Relaxed structures: PdSeS

In PdSeS, one Se atom in 8 was replaced by Br or I. All runs used one cell of 24 atoms, in which the atoms and the lattice relaxed.

PdSeS (P21/c), relaxed in PBEsol (VASP):
{"group": "P2_1/c", "cell": {"a": 5.582, "b": 5.683, "c": 7.54, "beta": 91.58}, "sites": [["Pd", "2a", 0, 0, 0], ["Pd", "2d", 0.5, 0, 0.5], ["S", "4e", 0.1058, 0.6164, 0.9265], ["Se", "4e", 0.3886, 0.1121, 0.8922]]}

Br substituting for Se in PdSeS (P21/c), 1 in 8, relaxed in PBEsol (VASP):
24
Lattice="-5.5584 5.661 0.0522 -5.6123 -5.7107 -0.137 5.6714 0.1834 7.4804" pbc="T T T"
Pd -2.783 -2.791 0.012
S -6.225 -2.191 0.387
S -6.111 3.527 0.547
Se -2.157 0.674 0.813
Br -7.602 0.739 1.106
Se -3.389 -2.195 2.815
Se -3.346 3.54 2.988
S -4.988 0.685 3.133
S 0.631 0.713 3.211
Pd 0.013 -2.799 3.709
Pd -2.795 0.014 3.665
Pd 0.035 2.883 3.799
Pd 2.797 0.049 3.875
S -6.153 -0.646 4.278
S -0.596 -0.622 4.272
Se -2.194 -3.422 4.5
Se -2.167 2.204 4.565
Se -3.393 -0.532 6.239
Se 2.298 -0.447 6.647
S 0.733 -3.306 6.821
S 0.696 2.385 6.866
Pd -2.709 -2.679 7.195
Pd -5.477 0.16 7.309
Pd 0.121 0.183 7.424

I substituting for Se in PdSeS (P21/c), 1 in 8, relaxed in PBEsol (VASP):
24
Lattice="-5.5301 5.6625 0.1315 -5.5604 -5.6943 -0.0159 5.4485 0.1198 7.9248" pbc="T T T"
S -6.148 -2.207 0.419
S -6.045 3.547 0.525
Se -2.109 0.672 0.663
I -7.587 0.707 1.367
Se -3.471 -2.157 3.278
Se -3.464 3.491 3.369
S 0.482 0.697 3.515
S -5.042 0.682 3.632
Pd -0.089 -2.818 4.129
Pd 2.662 0.025 4.107
Pd -0.073 2.858 4.152
Pd -2.902 -0.013 4.259
S -6.234 -0.664 4.74
S -0.673 -0.636 4.676
Se -2.294 -3.457 4.903
Se -2.253 2.222 4.984
Se -3.432 -0.523 6.857
Se 2.097 -0.519 7.007
S 0.568 -3.356 7.23
S 0.503 2.3 7.283
Pd -2.836 -2.745 7.628
Pd -5.6 0.109 7.765
Pd -0.062 0.1 7.872
Pd -2.805 2.981 7.974
